Relaxed structures: Pd12In3Sn

In Pd12In3Sn, one In atom in 6 (site 1 of 2) was replaced by Ga, Ge or Cd. All runs used one cell of 32 atoms, in which the atoms and the lattice relaxed.

Pd12In3Sn (P4/mmm), relaxed in r2SCAN+D3(BJ)-ATM:
{"group": "P4/mmm", "cell": {"a": 3.991, "c": 15.913}, "sites": [["In", "1c", 0.5, 0.5, 0], ["In", "2h", 0.5, 0.5, 0.2494], ["Pd", "1a", 0, 0, 0], ["Pd", "1b", 0, 0, 0.5], ["Pd", "2g", 0, 0, 0.2508], ["Pd", "4i", 0, 0.5, 0.125], ["Pd", "4i", 0, 0.5, 0.3759], ["Sn", "1d", 0.5, 0.5, 0.5]]}

Ga substituting for In (site 1 of 2) in Pd12In3Sn (P4/mmm), 1 in 6, relaxed in r2SCAN:
{"group": "I4/mmm", "cell": {"a": 5.655, "c": 31.688}, "sites": [["Ga", "2b", 0, 0, 0.5], ["In", "2a", 0, 0, 0], ["In", "4e", 0, 0, 0.1226], ["In", "4e", 0, 0, 0.3756], ["Pd", "4c", 0, 0.5, 0], ["Pd", "4d", 0, 0.5, 0.25], ["Pd", "8g", 0, 0.5, 0.1241], ["Pd", "16m", 0.2462, 0.2462, 0.4395], ["Pd", "16m", 0.2493, 0.2493, 0.1873], ["Sn", "4e", 0, 0, 0.2503]]}

Ga substituting for In (site 1 of 2) in Pd12In3Sn (P4/mmm), 1 in 6, relaxed in PBEsol:
{"group": "I4/mmm", "cell": {"a": 5.611, "c": 31.503}, "sites": [["Ga", "2b", 0, 0, 0.5], ["In", "2a", 0, 0, 0], ["In", "4e", 0, 0, 0.1227], ["In", "4e", 0, 0, 0.3757], ["Pd", "4c", 0, 0.5, 0], ["Pd", "4d", 0, 0.5, 0.25], ["Pd", "8g", 0, 0.5, 0.1241], ["Pd", "16m", 0.2463, 0.2463, 0.4394], ["Pd", "16m", 0.2494, 0.2494, 0.1873], ["Sn", "4e", 0, 0, 0.2503]]}

Ga substituting for In (site 1 of 2) in Pd12In3Sn (P4/mmm), 1 in 6, relaxed in r2SCAN+D3(BJ)-ATM:
{"group": "I4/mmm", "cell": {"a": 5.637, "c": 31.593}, "sites": [["Ga", "2b", 0, 0, 0.5], ["In", "2a", 0, 0, 0], ["In", "4e", 0, 0, 0.1227], ["In", "4e", 0, 0, 0.3756], ["Pd", "4c", 0, 0.5, 0], ["Pd", "4d", 0, 0.5, 0.25], ["Pd", "8g", 0, 0.5, 0.1241], ["Pd", "16m", 0.2462, 0.2462, 0.4394], ["Pd", "16m", 0.2493, 0.2493, 0.1873], ["Sn", "4e", 0, 0, 0.2503]]}

Ge substituting for In (site 1 of 2) in Pd12In3Sn (P4/mmm), 1 in 6, relaxed in r2SCAN:
{"group": "I4/mmm", "cell": {"a": 5.655, "c": 31.714}, "sites": [["Ge", "2b", 0, 0, 0.5], ["In", "2a", 0, 0, 0], ["In", "4e", 0, 0, 0.1228], ["In", "4e", 0, 0, 0.3753], ["Pd", "4c", 0, 0.5, 0], ["Pd", "4d", 0, 0.5, 0.25], ["Pd", "8g", 0, 0.5, 0.1239], ["Pd", "16m", 0.2462, 0.2462, 0.4395], ["Pd", "16m", 0.2493, 0.2493, 0.1874], ["Sn", "4e", 0, 0, 0.2503]]}

Ge substituting for In (site 1 of 2) in Pd12In3Sn (P4/mmm), 1 in 6, relaxed in PBEsol:
{"group": "I4/mmm", "cell": {"a": 5.614, "c": 31.505}, "sites": [["Ge", "2b", 0, 0, 0.5], ["In", "2a", 0, 0, 0], ["In", "4e", 0, 0, 0.1229], ["In", "4e", 0, 0, 0.3754], ["Pd", "4c", 0, 0.5, 0], ["Pd", "4d", 0, 0.5, 0.25], ["Pd", "8g", 0, 0.5, 0.1239], ["Pd", "16m", 0.2463, 0.2463, 0.4395], ["Pd", "16m", 0.2493, 0.2493, 0.1873], ["Sn", "4e", 0, 0, 0.2503]]}

Ge substituting for In (site 1 of 2) in Pd12In3Sn (P4/mmm), 1 in 6, relaxed in r2SCAN+D3(BJ)-ATM:
{"group": "I4/mmm", "cell": {"a": 5.637, "c": 31.619}, "sites": [["Ge", "2b", 0, 0, 0.5], ["In", "2a", 0, 0, 0], ["In", "4e", 0, 0, 0.1228], ["In", "4e", 0, 0, 0.3753], ["Pd", "4c", 0, 0.5, 0], ["Pd", "4d", 0, 0.5, 0.25], ["Pd", "8g", 0, 0.5, 0.1239], ["Pd", "16m", 0.2462, 0.2462, 0.4395], ["Pd", "16m", 0.2493, 0.2493, 0.1874], ["Sn", "4e", 0, 0, 0.2503]]}

Cd substituting for In (site 1 of 2) in Pd12In3Sn (P4/mmm), 1 in 6, relaxed in r2SCAN:
{"group": "I4/mmm", "cell": {"a": 5.661, "c": 31.92}, "sites": [["Cd", "2b", 0, 0, 0.5], ["In", "2a", 0, 0, 0], ["In", "4e", 0, 0, 0.1248], ["In", "4e", 0, 0, 0.3757], ["Pd", "4c", 0, 0.5, 0], ["Pd", "4d", 0, 0.5, 0.25], ["Pd", "8g", 0, 0.5, 0.1255], ["Pd", "16m", 0.2491, 0.2491, 0.0626], ["Pd", "16m", 0.2497, 0.2497, 0.3121], ["Sn", "4e", 0, 0, 0.2498]]}

Cd substituting for In (site 1 of 2) in Pd12In3Sn (P4/mmm), 1 in 6, relaxed in PBEsol:
{"group": "I4/mmm", "cell": {"a": 5.618, "c": 31.7}, "sites": [["Cd", "2b", 0, 0, 0.5], ["In", "2a", 0, 0, 0], ["In", "4e", 0, 0, 0.1247], ["In", "4e", 0, 0, 0.3757], ["Pd", "4c", 0, 0.5, 0], ["Pd", "4d", 0, 0.5, 0.25], ["Pd", "8g", 0, 0.5, 0.1253], ["Pd", "16m", 0.2494, 0.2494, 0.0625], ["Pd", "16m", 0.2497, 0.2497, 0.3122], ["Sn", "4e", 0, 0, 0.2498]]}

Cd substituting for In (site 1 of 2) in Pd12In3Sn (P4/mmm), 1 in 6, relaxed in r2SCAN+D3(BJ)-ATM:
{"group": "I4/mmm", "cell": {"a": 5.643, "c": 31.822}, "sites": [["Cd", "2b", 0, 0, 0.5], ["In", "2a", 0, 0, 0], ["In", "4e", 0, 0, 0.1248], ["In", "4e", 0, 0, 0.3757], ["Pd", "4c", 0, 0.5, 0], ["Pd", "4d", 0, 0.5, 0.25], ["Pd", "8g", 0, 0.5, 0.1255], ["Pd", "16m", 0.2492, 0.2492, 0.0626], ["Pd", "16m", 0.2497, 0.2497, 0.3121], ["Sn", "4e", 0, 0, 0.2498]]}
